Crystal record: La3Pd2Au3 (Cmcm)

The starting structure is a calculated one from the Open Quantum Materials Database.

How was it computed?
Structure relaxed by r2SCAN in our DFT code. Also run on that structure: the hybrid HSE06 (our DFT code). Relaxed separately: PBEsol (our DFT code) and the machine-learned potential PET-OMAD-S.

Computing times, on virtual CPUs of a shared AMD EPYC server
Method | k-points | One run
r2SCAN (our DFT code) | 8×8×2 | 1.8 min on 2 CPUs
r2SCAN (VASP) | 8×8×2 | not given
PBEsol (our DFT code) | 8×8×2 | 74 s on 2 CPUs
r2SCAN-L (VASP) | 8×8×2 | not given
r2SCAN+SOC (our DFT code) | 8×8×2 | 1.7 min on 8 CPUs
HISS (our DFT code) | 8×8×2 | 3.5 min on 16 CPUs
HSE06 (our DFT code) | 8×8×2 | 70 s on 16 CPUs
PET-OMAD-S | n/a | under 1 s on 1 CPU
One run is the wall time to compute the 16-atom cell from scratch, at fixed geometry with those k-points, plus any analysis of its bands, orbitals and charges, which differs between methods.

HSE06 tends to make a metal's bands too wide and its moments too large, so a GGA is often nearer to measurement. The density of states is a broadened average over interpolated bands, and can be 20% or more from the value at the Fermi level itself.

Where are the atoms?
data_La3Pd2Au3
_symmetry_space_group_name_H-M 'Cmcm'
_symmetry_Int_Tables_number 63
_cell_length_a 4.214
_cell_length_b 10.683
_cell_length_c 17.116
_cell_angle_alpha 90
_cell_angle_beta 90
_cell_angle_gamma 90
loop_
_atom_site_label
_atom_site_fract_x
_atom_site_fract_y
_atom_site_fract_z
Pd1 0 0.2813 0.121
La1 0 0.1602 0.75
La2 0 0.5765 0.1008
Au1 0 0.1199 0.25
Au2 0 0.128 0.5334

What does the calculation predict?
Formation energy (eV/atom): r2SCAN gives −0.905, PBEsol gives −0.806, PET-OMAD-S gives −0.835
Volume per atom (Å³): r2SCAN gives 24.08, PBEsol gives 23.08, PET-OMAD-S gives 23.38
Bulk modulus (GPa): PBEsol gives 86, PET-OMAD-S gives 84
Density of states within 0.4 eV of E_F (states/eV per atom): r2SCAN gives 0.53, HSE06 gives 0.45, PBEsol gives 0.53
Shear modulus (GPa): PBEsol gives 24, PET-OMAD-S gives 20
Debye temperature from elasticity (K): PBEsol gives 176, PET-OMAD-S gives 160
Highest phonon at Γ (cm⁻¹): PBEsol gives 155, PET-OMAD-S gives 147

It has no band gap in r2SCAN. It has none in HISS or HSE06 either.

What is known of its stability?
At 0 K, PBEsol finds no imaginary vibration at the zone centre.